Relaxed structures: Pd5Sn

In Pd5Sn, every Pd atom was replaced by Rh or Ag. Each began in the structure of Pd5Sn, and the atoms and the lattice relaxed within its symmetry.

Pd5Sn (R32), relaxed in vdW-DF3-opt2 (Quantum ESPRESSO):
{"group": "R32", "cell": {"a": 4.835, "c": 13.889}, "sites": [["Pd", "6c", 0, 0, 0.1661], ["Pd", "9d", 0, 0.6677, 0], ["Sn", "3b", 0, 0, 0.5]]}

Pd5Sn (R32), relaxed in rSCAN (VASP):
{"group": "R32", "cell": {"a": 4.839, "c": 13.89}, "sites": [["Pd", "6c", 0, 0, 0.1659], ["Pd", "9d", 0, 0.6675, 0], ["Sn", "3b", 0, 0, 0.5]]}

Rh5Sn (R32), relaxed in PBEsol (our DFT code):
{"group": "R32", "cell": {"a": 4.757, "c": 13.269}, "sites": [["Rh", "6c", 0, 0, 0.17], ["Rh", "9d", 0, 0.6741, 0], ["Sn", "3b", 0, 0, 0.5]]}

Rh5Sn (R32), relaxed in vdW-DF3-opt2 (Quantum ESPRESSO):
{"group": "R32", "cell": {"a": 4.785, "c": 13.353}, "sites": [["Rh", "6c", 0, 0, 0.17], ["Rh", "9d", 0, 0.6739, 0], ["Sn", "3b", 0, 0, 0.5]]}

Rh5Sn (R32), relaxed in rSCAN (VASP):
{"group": "R32", "cell": {"a": 4.784, "c": 13.351}, "sites": [["Rh", "6c", 0, 0, 0.1703], ["Rh", "9d", 0, 0.6741, 0], ["Sn", "3b", 0, 0, 0.5]]}

Ag5Sn (R32), relaxed in vdW-DF3-opt2 (Quantum ESPRESSO):
{"group": "R32", "cell": {"a": 5.101, "c": 14.358}, "sites": [["Ag", "6c", 0, 0, 0.1677], ["Ag", "9d", 0, 0.6702, 0], ["Sn", "3b", 0, 0, 0.5]]}

Ag5Sn (R32), relaxed in rSCAN (VASP):
{"group": "R32", "cell": {"a": 5.122, "c": 14.415}, "sites": [["Ag", "6c", 0, 0, 0.1668], ["Ag", "9d", 0, 0.6693, 0], ["Sn", "3b", 0, 0, 0.5]]}

Ag5Sn (R32), held on the lattice of Pd5Sn, relaxed in r2SCAN (our DFT code):
{"group": "R32", "cell": {"a": 4.836, "c": 13.886}, "sites": [["Ag", "6c", 0, 0, 0.1669], ["Ag", "9d", 0, 0.6684, 0], ["Sn", "3b", 0, 0, 0.5]]}

Ag5Sn (R32), held on the lattice of Pd5Sn, relaxed in PBEsol (our DFT code):
{"group": "R32", "cell": {"a": 4.801, "c": 13.785}, "sites": [["Ag", "6c", 0, 0, 0.1674], ["Ag", "9d", 0, 0.6688, 0], ["Sn", "3b", 0, 0, 0.5]]}

Ag5Sn (R32), held on the lattice of Pd5Sn, relaxed in vdW-DF3-opt2 (Quantum ESPRESSO):
{"group": "R32", "cell": {"a": 4.835, "c": 13.889}, "sites": [["Ag", "6c", 0, 0, 0.1673], ["Ag", "9d", 0, 0.6688, 0], ["Sn", "3b", 0, 0, 0.5]]}

Ag5Sn (R32), held on the lattice of Pd5Sn, relaxed in rSCAN (VASP):
{"group": "R32", "cell": {"a": 4.839, "c": 13.89}, "sites": [["Ag", "6c", 0, 0, 0.167], ["Ag", "9d", 0, 0.6685, 0], ["Sn", "3b", 0, 0, 0.5]]}
